Li3Fe4SnO8 (P-1)

The starting structure is Materials Project mp-757071.

VASP relaxed the atoms and the lattice in PBE+U, with PBE PAW potentials (Li_sv, O, Fe_pv, Sn_d), a 520 eV cutoff, Gaussian smearing of 0.05 eV, U = 5.3 eV on Fe d and 5×5×5 k-points along the computed cell's own vectors. r2SCAN was run once at that geometry, with no U, from the same starting spins. The spins are collinear and spin–orbit coupling is left out, so no moment has an orbital part. An atom's moment is the part within a sphere round it, so the atoms' moments needn't add up to the cell's. In a test, such moments on V to Ni lay typically 0.2 to 0.4 μB from measured ordered moments. In a test, a search of spin orders like the one below ended with antiparallel spins for three in four known antiferromagnets, and with parallel ones for seven in eight ferromagnets.

Computing times, on virtual CPUs of a shared Intel Xeon server
Method | k-points | Work | Runs | Total CPU time
PBE+U (VASP) | 5×5×5 | 1 cell of 16 atoms, relaxed | 10 | 7.4 h
r2SCAN (VASP) | 5×5×5 | 1 cell of 16 atoms, fixed geometry | 1 | 1.7 h
A total includes any relaxation, mostly from another method's geometry, and further runs for band edges, spin states, other properties or references, whose cells and meshes can differ.

A machine-learned potential finds that the relaxed structure, once disturbed, distorts and gains about 7 meV per atom or more. The relaxed crystal lies within 0.1 Å of the higher symmetry C2/m. In a test of crystals so near a higher symmetry, about one in twenty had stopped over 1 meV per atom short of its minimum. The PBE+U formation energy is against the pure elements, each relaxed by the same method but with no U on Fe. It includes the fitted corrections of Wang et al. (2021) that the Materials Project uses: −0.687 eV for each O and −2.256 eV for each Fe. In a test on known compounds, such values lay typically 0.05 eV per atom from measured enthalpies, and over 0.18 in one case of ten. It doesn't show whether the crystal is stable against other compounds.

Property | Method and value
Net spin moment of the 16-atom cell | PBE+U gives 1.00 μB, r2SCAN gives 0.74 μB
Formation energy | PBE+U gives −1.858 eV/atom
Volume | PBE+U gives 10.11 Å³ per atom

In PBE+U the state given has antiparallel spins that don't cancel, and a gap at the computed k-points. Its spins started with sizes of 5 μB on Fe. The crystal was first relaxed from a start with parallel spins, and two other patterns of signs were then tried at that geometry. The lower lay 32 meV per atom of Fe below the first state, so it was relaxed in its turn and is the one given. The first had parallel spins, with a net moment of 17.00 μB for this cell. An order that wasn't tried may lie lower. The relaxation kept the symmetry of the atoms and their starting spins. Any distortions of under 0.02 Å were then averaged out. The crystal started in the space group C2/m and ended in P-1. That change may belong to this one state at 0 K, and need not be seen in a sample.

The crystal is triclinic (P-1). Its 16-atom cell in POSCAR format:
Li3Fe4SnO8
1.0
5.1826 -3.0853 -0.0058
5.1808 3.0824 -0.022
-3.644 -0.0123 5.0723
Li O Fe Sn
3 8 4 1
Direct
0.5 0 0
0 0 0.5
0 0.5 0
0.2543 0.2534 0.7353
0.7431 0.2413 0.2228
0.2397 0.7446 0.2229
0.753 0.7511 0.7528
0.247 0.2489 0.2472
0.7603 0.2554 0.7771
0.2569 0.7587 0.7772
0.7457 0.7466 0.2647
0.5 0.5 0.5
0 0 0
0.5 0 0.5
0 0.5 0.5
0.5 0.5 0

Spin moments in μB, in the same order of atoms:
PBE+U: 0.00 0.00 0.00 0.00 0.08 0.03 0.07 0.07 0.03 0.08 0.00 −3.68 4.24 −3.72 3.74 0.00
r2SCAN: 0.00 0.00 0.00 0.01 0.09 −0.01 0.04 0.04 −0.01 0.09 0.01 −3.50 3.90 −3.72 3.78 0.00